Computed properties of AlSbAs2 (Cm)

AlSbAs2 was built from SnSbAs2 (Cm) by replacing Sn by Al.

We optimised the atoms and lattice with plane-wave PBEsol, keeping the symmetry. For comparison we relaxed it with the machine-learned potential PET-OMAD-S.

Computing times, on virtual CPUs of a shared AMD EPYC server
Method | k-points | One run
PBEsol | 11×11×6 | 60 s on 1 CPU
r2SCAN | 11×11×6 | 82 s on 1 CPU
HSE06 | 9×9×5 | 97 s on 4 CPUs
HISS | 9×9×5 | 79 s on 4 CPUs
PET-OMAD-S | n/a | under 1 s on 1 CPU
One run is the wall time to compute the 4-atom cell from scratch, at fixed geometry with those k-points, plus any analysis of its bands, orbitals and charges, which differs between methods.

A machine-learned potential finds that this structure, once disturbed, distorts and gains at least 24 meV per atom. The plasma energy is the unscreened one, from the bands' slopes on the Fermi surface, which was sampled on a fine grid of its own, and not on the k-mesh. It is not the plasmon's energy, which is shifted by transitions between bands. Among metals that have been measured, Drude fits to optical data mostly come within 10% of such values for simple and noble metals. They are up to about 40% lower for transition metals and their compounds, and lower still for strongly correlated ones. The mean over directions is a root mean square. The product ρλ of resistivity and mean free path follows from the Fermi surface alone, which was sampled on a fine grid of its own, and not on the k-mesh. It assumes one mean free path λ for all electrons, and gives neither ρ nor λ by itself. The smaller it is, the less resistivity a thin film's or wire's surfaces add. As a guide to real films it is rough: among metals that have been measured, fits to resistivity against thickness match it for some, and are larger for most, at times tenfold. The mean over directions is a harmonic one.

data_AlSbAs2
_symmetry_space_group_name_H-M 'Cm'
_symmetry_Int_Tables_number 8
_cell_length_a 7.184
_cell_length_b 3.806
_cell_length_c 7.123
_cell_angle_alpha 90
_cell_angle_beta 115.42
_cell_angle_gamma 90
loop_
_atom_site_label
_atom_site_fract_x
_atom_site_fract_y
_atom_site_fract_z
As1 0.3148 0 0.743
As2 0.7534 0 0.1897
Al1 0.9893 0 0.0131
Sb1 0.5074 0 0.4953

At 0 K, PBEsol finds no imaginary vibration at the zone centre.

Method | Formation energy (eV/atom) | Volume per atom (Å³) | Drude plasma energy (mean over directions), in eV | Resistivity times mean free path, ρλ (mean over directions), in 10⁻¹⁶ Ω m²
PBEsol | −0.091 | 21.99 | 5.25 | 18.8
PET-OMAD-S | −0.089 | 22.11 | n/a | n/a

It has no band gap in PBEsol, and the states at the Fermi level are mainly As p and Sb p. It has none in HSE06 or HISS either.